Relaxed structures: La2CuO4

In La2CuO4, one Cu atom in 5 was replaced by Co, Se or Pb. All runs used one cell of 35 atoms, in which the atoms and the lattice relaxed.

Co substituting for Cu in La2CuO4 (I4/mmm), 1 in 5, spin-polarized, relaxed in r2SCAN:
{"group": "I4/m", "cell": {"a": 8.94, "c": 12.604}, "sites": [["Co", "2a", 0, 0, 0], ["Cu", "8h", 0.0994, 0.3004, 0.5], ["La", "4e", 0, 0, 0.3517], ["La", "16i", 0.1009, 0.3011, 0.1485], ["O", "4c", 0, 0.5, 0], ["O", "4d", 0, 0.5, 0.25], ["O", "8h", 0.0963, 0.8084, 0], ["O", "8h", 0.1002, 0.8, 0.5], ["O", "16i", 0.0998, 0.7997, 0.2494]]}

Co substituting for Cu in La2CuO4 (I4/mmm), 1 in 5, spin-polarized, relaxed in PBEsol:
{"group": "I4/m", "cell": {"a": 8.876, "c": 12.478}, "sites": [["Co", "2a", 0, 0, 0], ["Cu", "8h", 0.0981, 0.301, 0.5], ["La", "4e", 0, 0, 0.3522], ["La", "16i", 0.1013, 0.3014, 0.1485], ["O", "4c", 0, 0.5, 0], ["O", "4d", 0, 0.5, 0.25], ["O", "8h", 0.0935, 0.8123, 0], ["O", "8h", 0.1044, 0.8021, 0.5], ["O", "16i", 0.0997, 0.7993, 0.2493]]}

Co substituting for Cu in La2CuO4 (I4/mmm), 1 in 5, spin-polarized, relaxed in HSE06 (doubtful):
{"group": "I4/m", "cell": {"a": 8.966, "c": 12.523}, "sites": [["Co", "2a", 0, 0, 0], ["Cu", "8h", 0.0954, 0.3, 0.5], ["La", "4e", 0, 0, 0.3509], ["La", "16i", 0.1009, 0.3007, 0.1488], ["O", "4c", 0, 0.5, 0], ["O", "4d", 0, 0.5, 0.25], ["O", "8h", 0.0903, 0.8126, 0], ["O", "8h", 0.108, 0.8006, 0.5], ["O", "16i", 0.0998, 0.7999, 0.2496]]}

Se substituting for Cu in La2CuO4 (I4/mmm), 1 in 5, relaxed in r2SCAN:
{"group": "I4/m", "cell": {"a": 8.97, "c": 12.646}, "sites": [["Cu", "8h", 0.0941, 0.299, 0.5], ["La", "4e", 0, 0, 0.3521], ["La", "16i", 0.1, 0.2994, 0.1498], ["O", "4c", 0, 0.5, 0], ["O", "4d", 0, 0.5, 0.25], ["O", "8h", 0.0991, 0.8021, 0.5], ["O", "8h", 0.1039, 0.7891, 0], ["O", "16i", 0.1003, 0.7989, 0.2512], ["Se", "2a", 0, 0, 0]]}

Se substituting for Cu in La2CuO4 (I4/mmm), 1 in 5, relaxed in PBEsol:
{"group": "I4/m", "cell": {"a": 8.898, "c": 12.528}, "sites": [["Cu", "8h", 0.0942, 0.2991, 0.5], ["La", "4e", 0, 0, 0.3522], ["La", "16i", 0.1001, 0.2995, 0.1496], ["O", "4c", 0, 0.5, 0], ["O", "4d", 0, 0.5, 0.25], ["O", "8h", 0.0992, 0.8025, 0.5], ["O", "8h", 0.1037, 0.7895, 0], ["O", "16i", 0.1002, 0.7989, 0.251], ["Se", "2a", 0, 0, 0]]}

Se substituting for Cu in La2CuO4 (I4/mmm), 1 in 5, relaxed in HSE06:
{"group": "I4/m", "cell": {"a": 8.961, "c": 12.603}, "sites": [["Cu", "8h", 0.095, 0.2998, 0.5], ["La", "4e", 0, 0, 0.3521], ["La", "16i", 0.0999, 0.2992, 0.1503], ["O", "4c", 0, 0.5, 0], ["O", "4d", 0, 0.5, 0.25], ["O", "8h", 0.0982, 0.8013, 0.5], ["O", "8h", 0.1017, 0.7909, 0], ["O", "16i", 0.1004, 0.7989, 0.2513], ["Se", "2a", 0, 0, 0]]}

Pb substituting for Cu in La2CuO4 (I4/mmm), 1 in 5, relaxed in r2SCAN:
{"group": "I4", "cell": {"a": 9.078, "c": 12.546}, "sites": [["Cu", "8c", 0.0955, 0.2989, 0.4969], ["La", "2a", 0, 0, 0.3474], ["La", "2a", 0, 0, 0.6454], ["La", "8c", 0.1038, 0.2989, 0.8524], ["La", "8c", 0.1055, 0.3127, 0.1508], ["O", "4b", 0, 0.5, 0.0016], ["O", "4b", 0, 0.5, 0.2533], ["O", "8c", 0.0918, 0.7978, 0.4994], ["O", "8c", 0.0962, 0.8002, 0.7494], ["O", "8c", 0.101, 0.7996, 0.2451], ["O", "8c", 0.1089, 0.7818, 0.9898], ["Pb", "2a", 0, 0, 0.0487]]}

Pb substituting for Cu in La2CuO4 (I4/mmm), 1 in 5, relaxed in PBEsol:
{"group": "I4", "cell": {"a": 9.006, "c": 12.421}, "sites": [["Cu", "8c", 0.0953, 0.2983, 0.4968], ["La", "2a", 0, 0, 0.3475], ["La", "2a", 0, 0, 0.6454], ["La", "8c", 0.1037, 0.2987, 0.8526], ["La", "8c", 0.1054, 0.3129, 0.1504], ["O", "4b", 0, 0.5, 0.0016], ["O", "4b", 0, 0.5, 0.2535], ["O", "8c", 0.0931, 0.7986, 0.4995], ["O", "8c", 0.0962, 0.8003, 0.7496], ["O", "8c", 0.1008, 0.7998, 0.2447], ["O", "8c", 0.1081, 0.7816, 0.9896], ["Pb", "2a", 0, 0, 0.0511]]}

Pb substituting for Cu in La2CuO4 (I4/mmm), 1 in 5, relaxed in HSE06:
{"group": "I4", "cell": {"a": 9.073, "c": 12.52}, "sites": [["Cu", "8c", 0.0962, 0.3002, 0.497], ["La", "2a", 0, 0, 0.3468], ["La", "2a", 0, 0, 0.6451], ["La", "8c", 0.1038, 0.2981, 0.8521], ["La", "8c", 0.1055, 0.3126, 0.1517], ["O", "4b", 0, 0.5, 0.0019], ["O", "4b", 0, 0.5, 0.2534], ["O", "8c", 0.0901, 0.7955, 0.4998], ["O", "8c", 0.0962, 0.8003, 0.749], ["O", "8c", 0.1014, 0.7997, 0.2456], ["O", "8c", 0.1074, 0.7825, 0.9887], ["Pb", "2a", 0, 0, 0.0486]]}
